Relaxed structures: RuPSe

Biaxial strain was applied to RuPSe in the (001) plane. Positive strain is tensile. The atoms and the rest of the lattice relaxed, so that the only stress is the imposed one.

RuPSe (P21/c), relaxed in BLYP (SIESTA):
{"group": "P2_1/c", "cell": {"a": 6.156, "b": 6.124, "c": 6.21, "beta": 112.11}, "sites": [["P", "4e", 0.3586, 0.1302, 0.6202], ["Ru", "4e", 0.2397, 0.0127, 0.2136], ["Se", "4e", 0.1644, 0.6242, 0.3097]]}

RuPSe (P21/c), +0.75% biaxial strain in the (001) plane, relaxed in r2SCAN (our DFT code):
{"group": "P2_1/c", "cell": {"a": 5.98, "b": 5.994, "c": 6.009, "beta": 112.27}, "sites": [["P", "4e", 0.3562, 0.1283, 0.6218], ["Ru", "4e", 0.2352, 0.0098, 0.2108], ["Se", "4e", 0.1651, 0.6237, 0.3076]]}

RuPSe (P21/c), +0.75% biaxial strain in the (001) plane, relaxed in PBEsol (our DFT code):
{"group": "P2_1/c", "cell": {"a": 5.933, "b": 5.954, "c": 5.971, "beta": 112.6}, "sites": [["P", "4e", 0.357, 0.1308, 0.6195], ["Ru", "4e", 0.2345, 0.0101, 0.2089], ["Se", "4e", 0.1647, 0.6248, 0.3057]]}

RuPSe (P21/c), +0.75% biaxial strain in the (001) plane, relaxed in HSE06 (our DFT code):
{"group": "P2_1/c", "cell": {"a": 5.923, "b": 5.959, "c": 5.961, "beta": 112.32}, "sites": [["P", "4e", 0.3551, 0.1273, 0.6212], ["Ru", "4e", 0.2329, 0.0086, 0.209], ["Se", "4e", 0.1658, 0.6226, 0.3064]]}

RuPSe (P21/c), +0.75% biaxial strain in the (001) plane, relaxed in BLYP (SIESTA):
{"group": "P2_1/c", "cell": {"a": 6.203, "b": 6.17, "c": 6.204, "beta": 112.38}, "sites": [["P", "4e", 0.3596, 0.1304, 0.6213], ["Ru", "4e", 0.2396, 0.0128, 0.2141], ["Se", "4e", 0.1637, 0.6244, 0.3092]]}

RuPSe (P21/c), +1.5% biaxial strain in the (001) plane, relaxed in r2SCAN (our DFT code):
{"group": "P2_1/c", "cell": {"a": 6.025, "b": 6.038, "c": 6.002, "beta": 112.53}, "sites": [["P", "4e", 0.357, 0.1284, 0.6232], ["Ru", "4e", 0.2349, 0.0099, 0.2114], ["Se", "4e", 0.1644, 0.6239, 0.3073]]}

RuPSe (P21/c), +1.5% biaxial strain in the (001) plane, relaxed in PBEsol (our DFT code):
{"group": "P2_1/c", "cell": {"a": 5.978, "b": 5.999, "c": 5.963, "beta": 112.88}, "sites": [["P", "4e", 0.3579, 0.131, 0.6212], ["Ru", "4e", 0.2342, 0.0101, 0.2096], ["Se", "4e", 0.1639, 0.6252, 0.3053]]}

RuPSe (P21/c), +1.5% biaxial strain in the (001) plane, relaxed in HSE06 (our DFT code):
{"group": "P2_1/c", "cell": {"a": 5.967, "b": 6.004, "c": 5.954, "beta": 112.57}, "sites": [["P", "4e", 0.3559, 0.1272, 0.6228], ["Ru", "4e", 0.2325, 0.0086, 0.2097], ["Se", "4e", 0.1652, 0.6228, 0.3061]]}

RuPSe (P21/c), +1.5% biaxial strain in the (001) plane, relaxed in BLYP (SIESTA):
{"group": "P2_1/c", "cell": {"a": 6.249, "b": 6.216, "c": 6.199, "beta": 112.65}, "sites": [["P", "4e", 0.3606, 0.1306, 0.6223], ["Ru", "4e", 0.2395, 0.0129, 0.2146], ["Se", "4e", 0.163, 0.6247, 0.3088]]}

RuPSe (P21/c), +2.25% biaxial strain in the (001) plane, relaxed in r2SCAN (our DFT code):
{"group": "P2_1/c", "cell": {"a": 6.069, "b": 6.083, "c": 5.997, "beta": 112.79}, "sites": [["P", "4e", 0.3578, 0.1283, 0.6245], ["Ru", "4e", 0.2347, 0.0099, 0.212], ["Se", "4e", 0.1638, 0.6241, 0.3071]]}

RuPSe (P21/c), +2.25% biaxial strain in the (001) plane, relaxed in PBEsol (our DFT code):
{"group": "P2_1/c", "cell": {"a": 6.022, "b": 6.043, "c": 5.957, "beta": 113.16}, "sites": [["P", "4e", 0.3588, 0.1311, 0.6227], ["Ru", "4e", 0.2339, 0.0102, 0.2103], ["Se", "4e", 0.1632, 0.6254, 0.305]]}

RuPSe (P21/c), +2.25% biaxial strain in the (001) plane, relaxed in HSE06 (our DFT code):
{"group": "P2_1/c", "cell": {"a": 6.011, "b": 6.048, "c": 5.948, "beta": 112.81}, "sites": [["P", "4e", 0.3567, 0.1271, 0.6243], ["Ru", "4e", 0.2321, 0.0085, 0.2103], ["Se", "4e", 0.1645, 0.6229, 0.3058]]}

RuPSe (P21/c), +2.25% biaxial strain in the (001) plane, relaxed in BLYP (SIESTA):
{"group": "P2_1/c", "cell": {"a": 6.295, "b": 6.262, "c": 6.194, "beta": 112.92}, "sites": [["P", "4e", 0.3616, 0.1307, 0.6232], ["Ru", "4e", 0.2394, 0.013, 0.215], ["Se", "4e", 0.1624, 0.6248, 0.3085]]}

RuPSe (P21/c), +2.25% biaxial strain in the (001) plane, other dimensions held, relaxed in r2SCAN (our DFT code):
{"group": "P2_1/c", "cell": {"a": 6.069, "b": 6.083, "c": 6.036, "beta": 112.46}, "sites": [["P", "4e", 0.3575, 0.128, 0.6233], ["Ru", "4e", 0.2351, 0.0099, 0.212], ["Se", "4e", 0.164, 0.624, 0.3082]]}

RuPSe (P21/c), +2.25% biaxial strain in the (001) plane, other dimensions held, relaxed in PBEsol (our DFT code):
{"group": "P2_1/c", "cell": {"a": 6.022, "b": 6.043, "c": 6.0, "beta": 112.77}, "sites": [["P", "4e", 0.3584, 0.1307, 0.6212], ["Ru", "4e", 0.2343, 0.0101, 0.2102], ["Se", "4e", 0.1635, 0.6253, 0.3064]]}

RuPSe (P21/c), +2.25% biaxial strain in the (001) plane, other dimensions held, relaxed in HSE06 (our DFT code):
{"group": "P2_1/c", "cell": {"a": 6.011, "b": 6.048, "c": 5.988, "beta": 112.54}, "sites": [["P", "4e", 0.3562, 0.1267, 0.6231], ["Ru", "4e", 0.2325, 0.0084, 0.2102], ["Se", "4e", 0.1648, 0.6227, 0.3069]]}

RuPSe (P21/c), +2.25% biaxial strain in the (001) plane, other dimensions held, relaxed in BLYP (SIESTA):
{"group": "P2_1/c", "cell": {"a": 6.295, "b": 6.262, "c": 6.231, "beta": 112.57}, "sites": [["P", "4e", 0.3613, 0.1304, 0.6223], ["Ru", "4e", 0.24, 0.013, 0.2154], ["Se", "4e", 0.1626, 0.6248, 0.3098]]}
